Relaxed structures: La4Y2O9

Hydrostatic pressure was applied to La4Y2O9. The atoms and the lattice relaxed at each pressure.

La4Y2O9 (C2/m), unstable to distortion according to a learned potential, relaxed in PBEsol (VASP):
{"group": "C2/m", "cell": {"a": 13.566, "b": 3.826, "c": 8.891, "beta": 102.76}, "sites": [["La", "4i", 0.0214, 0, 0.805], ["La", "4i", 0.1964, 0.5, 0.149], ["O", "2b", 0, 0.5, 0], ["O", "4i", 0.0024, 0.5, 0.347], ["O", "4i", 0.1512, 0, 0.6657], ["O", "4i", 0.1723, 0, 0.9938], ["O", "4i", 0.1819, 0, 0.349], ["Y", "4i", 0.1397, 0.5, 0.5341]]}

La4Y2O9 (C2/m), unstable to distortion according to a learned potential, relaxed in PBE (CP2K):
{"group": "C2/m", "cell": {"a": 13.883, "b": 3.879, "c": 9.065, "beta": 103.86}, "sites": [["La", "4i", 0.0221, 0, 0.8029], ["La", "4i", 0.197, 0.5, 0.1475], ["O", "2b", 0, 0.5, 0], ["O", "4i", 0.0029, 0.5, 0.3481], ["O", "4i", 0.1505, 0, 0.6634], ["O", "4i", 0.1727, 0, 0.9923], ["O", "4i", 0.1826, 0, 0.347], ["Y", "4i", 0.1398, 0.5, 0.5346]]}

La4Y2O9 (C2/m), at 5 GPa, relaxed in PBEsol (VASP):
{"group": "C2/m", "cell": {"a": 13.303, "b": 3.796, "c": 8.766, "beta": 101.76}, "sites": [["La", "4i", 0.0201, 0, 0.8064], ["La", "4i", 0.1956, 0.5, 0.1504], ["O", "2b", 0, 0.5, 0], ["O", "4i", 0.0027, 0.5, 0.3464], ["O", "4i", 0.1517, 0, 0.6664], ["O", "4i", 0.1715, 0, 0.9953], ["O", "4i", 0.1813, 0, 0.3512], ["Y", "4i", 0.14, 0.5, 0.5333]]}

La4Y2O9 (C2/m), at 5 GPa, relaxed in PBE (CP2K):
{"group": "C2/m", "cell": {"a": 13.621, "b": 3.839, "c": 8.928, "beta": 102.82}, "sites": [["La", "4i", 0.0213, 0, 0.8045], ["La", "4i", 0.1964, 0.5, 0.1492], ["O", "2b", 0, 0.5, 0], ["O", "4i", 0.0027, 0.5, 0.3477], ["O", "4i", 0.1513, 0, 0.6644], ["O", "4i", 0.1721, 0, 0.9938], ["O", "4i", 0.1815, 0, 0.3498], ["Y", "4i", 0.1399, 0.5, 0.5333]]}

La4Y2O9 (C2/m), at 10 GPa, relaxed in PBEsol (VASP):
{"group": "C2/m", "cell": {"a": 13.072, "b": 3.772, "c": 8.659, "beta": 100.84}, "sites": [["La", "4i", 0.0188, 0, 0.8077], ["La", "4i", 0.1949, 0.5, 0.1517], ["O", "2b", 0, 0.5, 0], ["O", "4i", 0.0033, 0.5, 0.3457], ["O", "4i", 0.1522, 0, 0.6667], ["O", "4i", 0.1707, 0, 0.9964], ["O", "4i", 0.181, 0, 0.3527], ["Y", "4i", 0.1403, 0.5, 0.5329]]}

La4Y2O9 (C2/m), at 10 GPa, relaxed in PBE (CP2K):
{"group": "C2/m", "cell": {"a": 13.385, "b": 3.81, "c": 8.813, "beta": 101.94}, "sites": [["La", "4i", 0.0203, 0, 0.8057], ["La", "4i", 0.1957, 0.5, 0.1505], ["O", "2b", 0, 0.5, 0], ["O", "4i", 0.0028, 0.5, 0.3473], ["O", "4i", 0.1518, 0, 0.6647], ["O", "4i", 0.1715, 0, 0.9948], ["O", "4i", 0.1809, 0, 0.3512], ["Y", "4i", 0.1401, 0.5, 0.5325]]}

La4Y2O9 (C2/m), at 15 GPa, relaxed in PBEsol (VASP):
{"group": "C2/m", "cell": {"a": 12.869, "b": 3.752, "c": 8.567, "beta": 100.05}, "sites": [["La", "4i", 0.0177, 0, 0.8087], ["La", "4i", 0.1941, 0.5, 0.1527], ["O", "2b", 0, 0.5, 0], ["O", "4i", 0.0037, 0.5, 0.3451], ["O", "4i", 0.1526, 0, 0.6668], ["O", "4i", 0.1701, 0, 0.9972], ["O", "4i", 0.1807, 0, 0.3536], ["Y", "4i", 0.1406, 0.5, 0.5325]]}

La4Y2O9 (C2/m), at 15 GPa, relaxed in PBE (CP2K):
{"group": "C2/m", "cell": {"a": 13.173, "b": 3.786, "c": 8.712, "beta": 101.13}, "sites": [["La", "4i", 0.0193, 0, 0.8068], ["La", "4i", 0.1951, 0.5, 0.1516], ["O", "2b", 0, 0.5, 0], ["O", "4i", 0.0032, 0.5, 0.3468], ["O", "4i", 0.1522, 0, 0.6651], ["O", "4i", 0.1708, 0, 0.9958], ["O", "4i", 0.1807, 0, 0.3526], ["Y", "4i", 0.1404, 0.5, 0.5321]]}
